Relaxed structures: In2Si2P3Br3

The amount of Cd in a sheet of In2Si2P3Br3 was varied, by putting it in place of one In atom in cells of 30 and 20 atoms. In each cell the atoms and the in-plane lattice relaxed.

A sheet of In2Si2P3Br3, relaxed in r2SCAN (VASP):
10
Lattice="6.8268 0 0 -3.4134 5.9122 0 0 0 17.1001" pbc="T T F"
Br 4.742 0 6.569
Br 1.043 1.806 6.569
Br -2.371 4.106 6.569
Si 0 0 7.371
Si 0 0 9.7
In 3.413 1.971 9.934
In 0 3.941 9.934
P 2.043 0 10.569
P -1.021 1.769 10.569
P 2.392 4.143 10.569

Cd substituting for In in a sheet of In2Si2P3Br3, 16.7% Cd, relaxed in r2SCAN (VASP):
30
Lattice="0 11.8037 0 -10.2223 -5.9018 0 0 0 17.1001" pbc="T T F"
Br -9.189 -4.109 6.535
Br -5.779 -1.791 6.535
Br -8.911 0.01 6.541
Br -9.183 4.082 6.541
Br -5.476 5.9 6.535
Br -2.351 7.712 6.541
Br -2.094 -0.019 6.554
Br -5.784 1.822 6.554
Br -2.345 4.098 6.554
Si -6.825 0.007 7.334
Si -3.396 5.907 7.334
Si -0.001 11.791 7.334
Si -6.834 0.001 9.66
Si -10.214 5.885 9.66
Si -3.397 5.918 9.66
In -3.407 1.967 9.942
Cd -6.815 -3.935 10.047
In -10.166 -1.974 9.973
In -6.837 3.986 9.973
In 0 7.869 9.994
In -3.441 9.791 9.973
P -4.79 -0.003 10.545
P -1.01 1.755 10.545
P -4.423 4.15 10.545
P -7.805 -1.72 10.638
P -7.817 1.771 10.578
P -8.238 5.904 10.638
P -1.372 5.884 10.578
P -4.402 7.619 10.638
P -1.033 10.05 10.578

Cd substituting for In in a sheet of In2Si2P3Br3, 16.7% Cd, relaxed in PBEsol (VASP):
30
Lattice="0 11.7241 0 -10.1534 -5.862 0 0 0 17.1001" pbc="T T F"
Br -9.139 -4.066 6.508
Br -5.721 -1.776 6.508
Br -8.872 0.013 6.542
Br -9.113 4.035 6.542
Br -5.447 5.843 6.508
Br -2.322 7.677 6.542
Br -2.11 -0.034 6.565
Br -5.743 1.844 6.565
Br -2.3 4.052 6.565
Si -6.777 0.012 7.322
Si -3.37 5.863 7.322
Si -0.006 11.711 7.322
Si -6.785 -0.007 9.645
Si -10.139 5.851 9.645
Si -3.382 5.88 9.645
In -3.384 1.954 9.905
In -10.097 -1.958 9.955
In -6.794 3.959 9.955
In 0 7.816 9.967
In -3.416 9.723 9.955
Cd -6.769 -3.908 10.068
P -4.758 -0.002 10.567
P -1.004 1.743 10.567
P -7.763 1.752 10.598
P -4.392 4.121 10.567
P -1.371 5.847 10.598
P -1.02 9.987 10.598
P -7.75 -1.708 10.671
P -8.183 5.866 10.671
P -4.373 7.566 10.671

Cd substituting for In in a sheet of In2Si2P3Br3, 25% Cd, relaxed in r2SCAN (VASP):
20
Lattice="-0.0009 11.8303 0 -6.7883 0.0005 0 0 0 17.1001" pbc="T T F"
Br -5.772 1.804 6.382
Br -5.749 10.017 6.42
Br -2.101 11.804 6.401
Br -2.424 4.099 6.628
Br -2.417 7.713 6.625
Br -5.547 5.915 6.708
Si -0.015 -0.001 7.177
Si -3.437 5.906 7.447
Si -6.766 0.012 9.501
Si -3.398 5.911 9.774
In -6.76 7.865 10.015
In -3.401 9.861 9.967
Cd -3.375 2.051 10.05
In -6.733 3.911 10.055
P -4.767 0.027 10.451
P -0.952 1.698 10.546
P -0.972 10.095 10.461
P -1.347 5.896 10.644
P -4.371 7.691 10.684
P -4.373 4.203 10.768

Cd substituting for In in a sheet of In2Si2P3Br3, 25% Cd, relaxed in PBEsol (VASP):
20
Lattice="-0.0025 11.7352 0 -6.7349 0.0014 0 0 0 17.1001" pbc="T T F"
Br -5.697 1.819 6.313
Br -2.054 11.664 6.275
Br -5.614 9.929 6.396
Br -2.422 4.059 6.644
Br -2.404 7.679 6.684
Br -5.551 5.888 6.785
Si -6.719 0.003 7.096
Si -3.425 5.86 7.494
Si -6.718 0.022 9.42
Si -3.379 5.855 9.817
In -3.387 9.777 9.917
In -6.714 7.793 10
Cd -3.359 2.043 10.06
In -6.691 3.879 10.076
P -4.752 0.03 10.443
P -0.966 10.031 10.432
P -0.953 1.658 10.549
P -1.343 5.851 10.725
P -4.345 7.637 10.735
P -4.347 4.159 10.845
